Relaxed structures: CsRbSnBrI5

In CsRbSnBrI5, every Sn atom was replaced by Si, Ge or Pb. Each began in the structure of CsRbSnBrI5, and the atoms and the lattice relaxed within its symmetry.

CsRbSnBrI5 (Imm2), relaxed in PBEsol (Quantum ESPRESSO):
{"group": "Imm2", "cell": {"a": 8.077, "b": 8.106, "c": 11.315}, "sites": [["Br", "2a", 0, 0, 0.7635], ["Cs", "2b", 0, 0.5, 0.2486], ["I", "2a", 0, 0, 0.2504], ["I", "8e", 0.2496, 0.2502, 0.4977], ["Rb", "2b", 0, 0.5, 0.75], ["Sn", "2a", 0, 0, 0.997]]}

CsRbGeBrI5 (Imm2), held on the lattice of CsRbSnBrI5, relaxed in PBEsol (Quantum ESPRESSO):
{"group": "Imm2", "cell": {"a": 8.061, "b": 8.092, "c": 11.344}, "sites": [["Br", "2a", 0, 0, 0.7754], ["Cs", "2b", 0, 0.5, 0.2483], ["Ge", "2a", 0, 0, 0.9967], ["I", "2a", 0, 0, 0.2415], ["I", "8e", 0.2419, 0.2412, 0.9969], ["Rb", "2b", 0, 0.5, 0.7504]]}
